Al3Ga2N3As2 (C2)

This crystal was built from In5P3As2 (C2; itself made from InP by substitution) by replacing P by N, then replacing In by Ga, then replacing 60% of the Ga by Al in an ordered pattern.

How was it computed?
The geometry is from HSE06 (our DFT code, 420 eV cutoff) under symmetry constraints. Values from r2SCAN (our DFT code) and the machine-learned potential PET-OMat-S+D3(BJ) follow a separate relaxation.

Computing times, on virtual CPUs of a shared AMD EPYC server
Method | k-points | One run
HSE06 (our DFT code) | 6×6×5 | 68 s on 4 CPUs
HSE06 (VASP) | 3×3×2 | not given
r2SCAN (our DFT code) | 6×6×5 | 91 s on 1 CPU
SCAN (GPAW) | 6×6×5 | not given
v2-sregTM (VASP) | 6×6×5 | not given
PBE0 (VASP) | 3×3×3 | not given
PET-OMat-S+D3(BJ) | n/a | under 1 s on 1 CPU
One run is the wall time to compute the 10-atom cell from scratch, at fixed geometry with those k-points, plus any analysis of its bands, orbitals and charges, which differs between methods. Semilocal runs correct the energies, forces and stresses of HSE06 (VASP) for a coarse k-mesh, and a single run's time leaves them out.

What does the calculation predict?
Property | HSE06 | r2SCAN | PET-OMat-S+D3(BJ)
Band gap (eV) | 1.96 | 1.59 | n/a
Formation energy (eV/atom) | −0.601 | −0.668 | −0.589
Volume per atom (Å³) | 14.71 | 14.75 | 14.76
Bulk modulus (GPa) | n/a | n/a | 119

In HSE06 the gap is indirect. PBE0 typically makes a semiconductor's gap 0.5 eV too wide. The hybrid PBE0 in the program VASP disagrees on the band gap, giving 2.69 eV. Local-orbital LDA in the program CP2K disagrees on the band gap, giving 1.08 eV.

What is known of its stability?
At 0 K, PBEsol in our DFT code finds no imaginary vibration at the zone centre. Its HSE06 energy of mixing from Ga5N3As2 and Al5N3As2 in the C2 structure is +34 meV/atom.

Where are the atoms?
{"space_group": "C2 (No. 5)", "abc_angstrom": [10.86, 4.919, 7.681], "angles": [90, 134.18, 90], "sites": [["N", "4c", 0.3905, 0.4505, 0.185], ["N", "2a", 0, 0.4306, 0], ["As", "4c", 0.1971, 0.4533, 0.6018], ["Al", "4c", 0.0532, 0.1913, 0.2401], ["Al", "2b", 0, 0.8019, 0.5], ["Ga", "4c", 0.1855, 0.6637, 0.0644]]}